Relaxed structures: Si2GeSn

Shear strain was applied to Si2GeSn between [100] and [001]. The strain is the decrease of the right angle between them, in hundredths of a radian. Indices refer to the conventional cell of the ordered crystal (Pmm2). On the tetragonal axes of the simpler crystal in which Si and Ge aren't told apart, [001] is of the type <001> and [100] is of the type <100>. Only the atoms relaxed in the strained cells.

Si2GeSn (Pmm2), +1.5% shear strain between [100] and [001], relaxed in PBEsol (VASP):
{"group": "Pm", "cell": {"a": 4.054, "b": 4.076, "c": 5.784, "beta": 90.86}, "sites": [["Ge", "1b", 0.9998, 0.5, 0.2249], ["Si", "1a", 0.4971, 0, 0.7742], ["Si", "1a", 0.9995, 0, 0.9957], ["Sn", "1b", 0.5036, 0.5, 0.5053]]}

Si2GeSn (Pmm2), +3% shear strain between [100] and [001], relaxed in PBEsol (VASP):
{"group": "Pm", "cell": {"a": 4.054, "b": 4.076, "c": 5.784, "beta": 91.72}, "sites": [["Ge", "1b", 0.9997, 0.5, 0.2248], ["Si", "1a", 0.4941, 0, 0.7741], ["Si", "1a", 0.9989, 0, 0.9957], ["Sn", "1b", 0.5073, 0.5, 0.5054]]}

Si2GeSn (Pmm2), +4.5% shear strain between [100] and [001], relaxed in PBEsol (VASP):
{"group": "Pm", "cell": {"a": 4.055, "b": 4.076, "c": 5.785, "beta": 92.58}, "sites": [["Ge", "1b", 0.9995, 0.5, 0.2247], ["Si", "1a", 0.4912, 0, 0.7739], ["Si", "1a", 0.9984, 0, 0.9957], ["Sn", "1b", 0.5108, 0.5, 0.5057]]}

Si2GeSn (Pmm2), +4.5% shear strain between [100] and [001], relaxed in LDA (GPAW):
{"group": "Pm", "cell": {"a": 4.026, "b": 4.05, "c": 5.737, "beta": 92.58}, "sites": [["Ge", "1b", 0.9993, 0.5, 0.2257], ["Si", "1a", 0.4914, 0, 0.7731], ["Si", "1a", 0.9987, 0, 0.9956], ["Sn", "1b", 0.5107, 0.5, 0.5055]]}

Si2GeSn (Pmm2), +4.5% shear strain between [100] and [001], relaxed in r2SCAN (GPAW):
{"group": "Pm", "cell": {"a": 4.065, "b": 4.086, "c": 5.807, "beta": 92.58}, "sites": [["Ge", "1b", 0.9984, 0.5, 0.2259], ["Si", "1a", 0.4931, 0, 0.7732], ["Si", "1a", 0.9996, 0, 0.9957], ["Sn", "1b", 0.5089, 0.5, 0.5052]]}
